Relaxed structures: Bi2TiFeO6

Biaxial strain was applied to Bi2TiFeO6 in the (001) plane. Positive strain is tensile. Indices refer to the conventional cell of the ordered crystal (Amm2). The atoms and the rest of the lattice relaxed, so that the only stress is the imposed one.

Bi2TiFeO6 (Amm2), -1.5% biaxial strain in the (001) plane, spin-polarized, relaxed in PBE (GPAW):
{"group": "Amm2", "cell": {"a": 7.052, "b": 6.234, "c": 7.039}, "sites": [["Bi", "4c", 0.2584, 0, 0.4272], ["Fe", "2b", 0.5, 0, 0.9935], ["O", "4c", 0.2419, 0, 0.1185], ["O", "4d", 0, 0.2363, 0.8524], ["O", "4e", 0.5, 0.2202, 0.3774], ["Ti", "2a", 0, 0, 0.0013]]}

Bi2TiFeO6 (Amm2), -3% biaxial strain in the (001) plane, spin-polarized, relaxed in PBE (GPAW):
{"group": "Amm2", "cell": {"a": 6.945, "b": 6.139, "c": 7.213}, "sites": [["Bi", "4c", 0.2578, 0, 0.4253], ["Fe", "2b", 0.5, 0, 0.9959], ["O", "4c", 0.2414, 0, 0.1225], ["O", "4d", 0, 0.2372, 0.8559], ["O", "4e", 0.5, 0.2251, 0.369], ["Ti", "2a", 0, 0, 0.0043]]}

Bi2TiFeO6 (Amm2), -4.5% biaxial strain in the (001) plane, spin-polarized, relaxed in PBE (GPAW):
{"group": "Amm2", "cell": {"a": 6.838, "b": 6.044, "c": 7.398}, "sites": [["Bi", "4c", 0.258, 0, 0.4235], ["Fe", "2b", 0.5, 0, 0.9969], ["O", "4c", 0.2412, 0, 0.1266], ["O", "4d", 0, 0.238, 0.8599], ["O", "4e", 0.5, 0.2309, 0.3605], ["Ti", "2a", 0, 0, 0.0079]]}

Bi2TiFeO6 (Amm2), -4.5% biaxial strain in the (001) plane, other dimensions held, spin-polarized, relaxed in PBE (GPAW):
{"group": "Amm2", "cell": {"a": 6.838, "b": 6.044, "c": 6.886}, "sites": [["Bi", "4c", 0.2571, 0, 0.4414], ["Fe", "2b", 0.5, 0, 0.9931], ["O", "4c", 0.2438, 0, 0.1229], ["O", "4d", 0, 0.2401, 0.8462], ["O", "4e", 0.5, 0.2225, 0.3637], ["Ti", "2a", 0, 0, 0.0041]]}
